Pb4MgSe2Te3 (I4mm)

Pb4MgSe2Te3 was modelled from Pb4SnSe2Te3 (I4mm; itself made from PbTe by substitution) by replacing Sn by Mg.

How was it computed?
HSE06: hybrid DFT, gave the structure
r2SCAN: meta-GGA DFT, relaxed for itself
LC-ωPBE+SOC: hybrid DFT, at the HSE06 geometry

Computing times, on virtual CPUs of a shared AMD EPYC server
Method | k-points | One run
HSE06 | 6×6×6 | 2.6 min on 12 CPUs
r2SCAN | 6×6×6 | 1.8 min on 1 CPU
r2SCAN+rVV10 | 6×6×6 | 50 s on 2 CPUs
LC-ωPBE+SOC | 3×3×3 | 14 min on 6 CPUs
One run is the wall time to compute the 10-atom cell from scratch, at fixed geometry with those k-points, plus any analysis of its bands, orbitals and charges, which differs between methods.

LC-ωPBE is a long-range-corrected hybrid that was made for molecules, and leaves out a solid's screening. LC-ωPBE typically makes a semiconductor's gap 4.5 eV too wide.

Where are the atoms?
The crystal is tetragonal, I4mm (No. 107), with a = 4.457 Å, c = 31.360 Å. Its sites are Se 2a (0, 0, 0.4023), 2a (0, 0, 0.6090); Mg 2a (0, 0, 0.6941); Te 2a (0, 0, 0.9997), 2a (0, 0, 0.7921), 2a (0, 0, 0.2019); Pb 2a (0, 0, 0.8981), 2a (0, 0, 0.3010), 2a (0, 0, 0.1043), 2a (0, 0, 0.4975). Mg has 1 Se at 2.67 and 5 Te at 3.07 to 3.16 Å.

What does the calculation predict?
Band gap (eV): HSE06 gives 0.89, r2SCAN gives 0.78, LC-ωPBE+SOC gives 2.88
Formation energy (eV/atom): HSE06 gives −0.593, r2SCAN gives −0.642
Volume per atom (Å³): HSE06 gives 31.15, r2SCAN gives 31.32
Harmonic-mean electron mass (m_e): r2SCAN gives 0.277

In HSE06 the gap is direct. The tight-binding model GFN1-xTB disagrees on the volume per atom, giving 27.12 Å³. PBEsol in a DFT program disagrees on the harmonic-mean electron mass, giving 0.184 m_e.

What is known of its stability?
At 0 K, PBEsol in a DFT program finds no imaginary vibration at the zone centre, though the machine-learned potential PET-OMat-S finds it unstable, with imaginary vibration at the zone centre (down to 35i cm⁻¹).